MoCr2CoB3 (Cmcm)

The starting structure is that of Mo3CoB3 (Cmcm), with the Mo on one of its sites replaced by Cr.

Method
VASP relaxed the atoms and the lattice in PBE, with PBE PAW potentials (B, Cr_pv, Co, Mo_pv), a 520 eV cutoff, Gaussian smearing of 0.1 eV and 9×9×3 k-points along the computed cell's own vectors. The spins are collinear and spin–orbit coupling is left out, so no moment has an orbital part. An atom's moment is the part within a sphere round it, so the atoms' moments needn't add up to the cell's.

Computing times, on virtual CPUs of a shared Intel Xeon server
Method | k-points | Work | Runs | Total CPU time
PBE (VASP) | 9×9×3 | 1 cell of 14 atoms, relaxed | 6 | 3.4 h
A total includes any relaxation, mostly from another method's geometry, and further runs for band edges, spin states, other properties or references, whose cells and meshes can differ.

The PBE formation energy is against the pure elements, each relaxed by the same method, and has no fitted corrections. In a test on known compounds, such values lay typically 0.05 eV per atom from measured enthalpies, and over 0.18 in one case of ten. It doesn't show whether the crystal is stable against other compounds.

Results
Property | Method and value
Net spin moment of the 14-atom cell | PBE gives 0.00 μB
Formation energy | PBE gives −0.427 eV/atom
Volume | PBE gives 9.25 Å³ per atom

In PBE the state given has no atom with a moment of 0.1 μB or more, and no gap or one of under 0.1 eV. Its spins started with sizes of 3 μB on Cr and 2.5 μB on Co. The crystal was first relaxed from a start with parallel spins, and two other patterns of signs were then tried at that geometry. Both ended with much the same moments as the first. An order that wasn't tried may lie lower. The relaxation kept the symmetry of the atoms and their starting spins. Any distortions of under 0.02 Å were then averaged out.

Structure
The crystal is orthorhombic, Cmcm (No. 63), with a = 3.056 Å, b = 8.149 Å, c = 10.404 Å. These and the sites are of the conventional cell, and the computed one has 14 atoms.

Element | Site | Position | Spin moment in PBE (μB)
B | 8f | 0, 0.0988, 0.1005 | 0.00
B | 4c | 0, 0.2173, 1/4 | 0.00
Cr | 8f | 0, 0.2109, 0.6079 | 0.00
Co | 4b | 0, 1/2, 0 | 0.00
Mo | 4c | 0, 0.5030, 1/4 | 0.00